Monoclinic MnSbO3F from first principles

The starting structure is that of GaTeO3F (P21/c), with Ga replaced by Mn, and Te replaced by Sb.

VASP relaxed the atoms and the lattice in PBE+U, with PBE PAW potentials (O, F, Mn_pv, Sb), a 520 eV cutoff, Gaussian smearing of 0.05 eV, U = 3.9 eV on Mn d and 5×5×2 k-points along the computed cell's own vectors. r2SCAN was run once at that geometry, with no U, from the same starting spins. The spins are collinear and spin–orbit coupling is left out, so no moment has an orbital part. An atom's moment is the part within a sphere round it, so the atoms' moments needn't add up to the cell's. In a test, such moments on V to Ni lay typically 0.2 to 0.4 μB from measured ordered moments. In a test, a search of spin orders like the one below ended with antiparallel spins for three in four known antiferromagnets, and with parallel ones for seven in eight ferromagnets.

Computing times, on virtual CPUs of a shared server
Method | k-points | Work | Runs | Total CPU time
PBE+U (VASP) | 5×5×2 | 1 cell of 24 atoms, relaxed | 6 | 4.2 h
r2SCAN (VASP) | 5×5×2 | 1 cell of 24 atoms, fixed geometry | 1 | 82 min
A total includes any relaxation, mostly from another method's geometry, and further runs for band edges, spin states, other properties or references, whose cells and meshes can differ.

The atoms moved far, or the cell changed much in shape, as it relaxed. So its bonds may not be those of the starting structure. The PBE+U formation energy is against the pure elements, each relaxed by the same method but with no U on Mn. It includes the fitted corrections of Wang et al. (2021) that the Materials Project uses: −0.687 eV for each O, −0.462 eV for each F and −1.668 eV for each Mn. In a test on known compounds, such values lay typically 0.05 eV per atom from measured enthalpies, and over 0.18 in one case of ten. It doesn't show whether the crystal is stable against other compounds.

The crystal is monoclinic (P21/c). Its 24-atom cell in POSCAR format:
MnSbO3F
1.0
4.7727 0 0.3965
0 4.8177 0
-2.2234 0 13.4783
O F Mn Sb
12 4 4 4
Direct
0.8805 0.1205 0.0776
0.563 0.0136 0.8036
0.0217 0.901 0.6939
0.563 0.4864 0.3036
0.437 0.9864 0.1964
0.437 0.5136 0.6964
0.9783 0.401 0.8061
0.1195 0.8795 0.9224
0.8805 0.3795 0.5776
0.9783 0.099 0.3061
0.0217 0.599 0.1939
0.1195 0.6205 0.4224
0.5094 0.5149 0.9055
0.4906 0.0149 0.5945
0.5094 0.9851 0.4055
0.4906 0.4851 0.0945
0.8073 0.3143 0.4284
0.1927 0.8143 0.0716
0.8073 0.1857 0.9284
0.1927 0.6857 0.5716
0.7421 0.2802 0.1953
0.2579 0.7802 0.3047
0.7421 0.2198 0.6953
0.2579 0.7198 0.8047

Spin moments in μB, in the same order of atoms:
PBE+U: −0.01 0.00 −0.01 0.00 0.00 0.00 0.01 0.01 −0.01 0.01 −0.01 0.01 0.01 −0.01 0.01 −0.01 4.60 −4.60 4.60 −4.60 −0.01 0.01 −0.01 0.01
r2SCAN: −0.01 0.01 −0.02 0.01 −0.01 −0.01 0.02 0.01 −0.01 0.02 −0.02 0.01 0.02 −0.02 0.02 −0.02 4.50 −4.50 4.50 −4.50 −0.01 0.01 −0.01 0.01

Property | Method and value
Net spin moment of the 24-atom cell | PBE+U gives 0.00 μB, r2SCAN gives 0.00 μB
Formation energy | PBE+U gives −2.122 eV/atom
Volume | PBE+U gives 13.09 Å³ per atom

In PBE+U the state given has antiparallel spins that cancel, and a gap at the computed k-points. Its spins started with sizes of 5 μB on Mn. The crystal was first relaxed from a start with parallel spins, and two other patterns of signs were then tried at that geometry. The lower lay 12 meV per atom of Mn below the first state, so it was relaxed in its turn and is the one given. The first had parallel spins, with a net moment of 20.00 μB for this cell. An order that wasn't tried may lie lower. The relaxation kept the symmetry of the atoms and their starting spins. Any distortions of under 0.02 Å were then averaged out.